Relaxed structures: Ga3AlP2As2

One point defect at a time was put into Ga3AlP2As2: P-on-Ga antisite (site 2 of 2); Al-on-As antisite; Ga-on-As antisite. The perfect cell has 32 atoms. Its lattice was held, and the atoms relaxed.

A neutral P-on-Ga antisite (site 2 of 2) in Ga3AlP2As2 (Cmm2), 32-atom cell, relaxed in r2SCAN:
{"group": "Fmm2", "cell": {"a": 15.726, "b": 15.735, "c": 11.138}, "sites": [["Al", "8c", 0, 0.2468, 0.2541], ["Al", "8d", 0.2497, 0, 0.7554], ["As", "8d", 0.1238, 0, 0.6241], ["As", "8d", 0.1261, 0, 0.1231], ["As", "16e", 0.125, 0.2499, 0.1255], ["Ga", "4a", 0, 0, 0.2522], ["Ga", "8b", 0.25, 0.25, 0.2543], ["Ga", "16e", 0.124, 0.126, 0.4951], ["Ga", "16e", 0.1254, 0.1261, 0.9952], ["P", "4a", 0, 0, 0.7585], ["P", "8c", 0, 0.1231, 0.3738], ["P", "8c", 0, 0.1338, 0.878], ["P", "16e", 0.2495, 0.1251, 0.3751]]}

A neutral P-on-Ga antisite (site 2 of 2) in Ga3AlP2As2 (Cmm2), 32-atom cell, relaxed in PBEsol:
{"group": "Fmm2", "cell": {"a": 15.7, "b": 15.708, "c": 11.112}, "sites": [["Al", "8c", 0, 0.2473, 0.2544], ["Al", "8d", 0.2495, 0, 0.7559], ["As", "8d", 0.1237, 0, 0.6244], ["As", "8d", 0.1262, 0, 0.1234], ["As", "16e", 0.1249, 0.2498, 0.1252], ["Ga", "4a", 0, 0, 0.2523], ["Ga", "8b", 0.25, 0.25, 0.2542], ["Ga", "16e", 0.1239, 0.1259, 0.495], ["Ga", "16e", 0.1255, 0.1257, 0.995], ["P", "4a", 0, 0, 0.759], ["P", "8c", 0, 0.1232, 0.3739], ["P", "8c", 0, 0.1316, 0.8772], ["P", "16e", 0.2495, 0.1253, 0.3753]]}

A neutral Al-on-As antisite in Ga3AlP2As2 (Cmm2), 32-atom cell, spin-polarized, relaxed in r2SCAN:
32
Lattice="0 7.8632 -5.569 0 -7.8632 -5.569 -7.8673 0 -5.569" pbc="T T T"
Al -3.91 0.002 -13.881
P -5.887 0.013 -12.57
P -1.983 0.02 -12.481
P -5.873 3.936 -12.494
Ga -5.903 -1.983 -11.255
Ga -5.902 1.941 -11.177
As -3.958 -1.96 -9.756
As 0 -1.97 -9.738
As -3.936 1.96 -9.749
Al 0 -3.957 -8.315
Ga -3.95 -3.933 -8.337
Al -3.958 0.002 -8.312
Ga 0 0.021 -8.32
Ga -3.917 3.93 -8.337
Al 0 3.901 -8.176
P -1.992 -3.946 -7.01
P -1.981 0.013 -7.001
P -5.875 3.917 -7.01
P -5.885 0.02 -6.912
P -1.995 3.936 -6.925
Ga -1.965 -1.983 -5.686
Ga -1.981 -5.864 -5.611
Ga -5.892 -1.952 -5.59
Ga -1.965 1.941 -5.608
Ga -5.886 1.999 -5.611
Ga -1.975 5.911 -5.59
As 0 -5.836 -4.183
As -3.909 -1.96 -4.187
Al 0 -1.914 -4.245
As 0 1.903 -4.164
As -3.931 1.96 -4.18
Ga 0 -0.067 -2.626

A neutral Al-on-As antisite in Ga3AlP2As2 (Cmm2), 32-atom cell, spin-polarized, relaxed in PBEsol:
32
Lattice="0 7.85 -5.556 0 -7.85 -5.556 -7.8538 0 -5.556" pbc="T T T"
Al -3.899 0 -13.846
P -5.879 0.015 -12.544
P -5.859 3.928 -12.458
P -1.977 0.019 -12.446
Ga -5.899 -1.976 -11.24
Ga -5.892 1.936 -11.153
As -3.962 -1.958 -9.738
As 0 -1.967 -9.714
As -3.929 1.956 -9.728
Al 0 -3.957 -8.295
Ga -3.948 -3.927 -8.318
Al -3.955 0 -8.29
Ga 0 0.027 -8.304
Ga -3.905 3.923 -8.318
Al 0 3.917 -8.151
P -1.992 -3.94 -6.996
P -1.975 0.015 -6.988
P -5.862 3.91 -6.996
P -5.877 0.019 -6.89
P -1.995 3.928 -6.902
Ga -1.954 -1.976 -5.684
Ga -1.975 -5.85 -5.598
Ga -5.879 -1.952 -5.574
Ga -1.962 1.936 -5.597
Ga -5.878 2 -5.598
Ga -1.975 5.898 -5.574
As 0 -5.814 -4.171
As -3.892 -1.958 -4.182
Al 0 -1.92 -4.231
As 0 1.886 -4.156
As -3.925 1.956 -4.172
Ga 0 -0.069 -2.612

A neutral Ga-on-As antisite in Ga3AlP2As2 (Cmm2), 32-atom cell, spin-polarized, relaxed in r2SCAN:
32
Lattice="0 7.8632 -5.569 0 -7.8632 -5.569 -7.8673 0 -5.569" pbc="T T T"
Al -3.912 -0.001 -13.88
P -5.89 0.008 -12.564
P -1.979 0.013 -12.487
P -5.88 3.937 -12.501
Ga -5.928 -1.982 -11.234
Ga -5.904 1.943 -11.182
As -3.963 -1.961 -9.756
As 0 -1.97 -9.737
As -3.937 1.961 -9.749
Al 0 -3.961 -8.314
Ga -3.949 -3.931 -8.332
Al -3.955 -0.001 -8.311
Ga 0 0.026 -8.318
Ga -3.918 3.932 -8.332
Al 0 3.953 -8.21
P -1.987 -3.943 -7.002
P -1.977 0.008 -6.995
P -5.88 3.92 -7.002
P -5.888 0.013 -6.918
P -1.987 3.937 -6.932
Ga -1.939 -1.982 -5.665
Ga -1.976 -5.868 -5.612
Ga -5.89 -1.957 -5.591
Ga -1.963 1.943 -5.613
Ga -5.891 1.995 -5.612
Ga -1.978 5.906 -5.591
As 0 -5.827 -4.179
As -3.904 -1.961 -4.187
Ga 0 -1.919 -4.241
As 0 1.896 -4.167
As -3.931 1.961 -4.18
Ga 0 -0.086 -2.644

A neutral Ga-on-As antisite in Ga3AlP2As2 (Cmm2), 32-atom cell, spin-polarized, relaxed in PBEsol:
32
Lattice="0 7.85 -5.556 0 -7.85 -5.556 -7.8538 0 -5.556" pbc="T T T"
Al -3.902 -0.002 -13.845
P -5.883 0.01 -12.538
P -1.973 0.012 -12.453
P -5.867 3.929 -12.466
Ga -5.926 -1.975 -11.218
Ga -5.894 1.938 -11.157
As -3.968 -1.959 -9.737
As 0 -1.967 -9.715
As -3.929 1.957 -9.728
Al 0 -3.96 -8.293
Ga -3.947 -3.925 -8.312
Al -3.952 -0.002 -8.289
Ga 0 0.031 -8.303
Ga -3.907 3.925 -8.312
Al 0 3.967 -8.184
P -1.987 -3.937 -6.988
P -1.971 0.01 -6.982
P -5.866 3.913 -6.988
P -5.881 0.013 -6.897
P -1.987 3.929 -6.91
Ga -1.928 -1.975 -5.662
Ga -1.97 -5.855 -5.599
Ga -5.876 -1.955 -5.576
Ga -1.96 1.938 -5.601
Ga -5.883 1.995 -5.599
Ga -1.978 5.895 -5.576
As 0 -5.805 -4.166
As -3.886 -1.959 -4.181
Ga 0 -1.928 -4.228
As 0 1.88 -4.157
As -3.925 1.957 -4.172
Ga 0 -0.093 -2.633
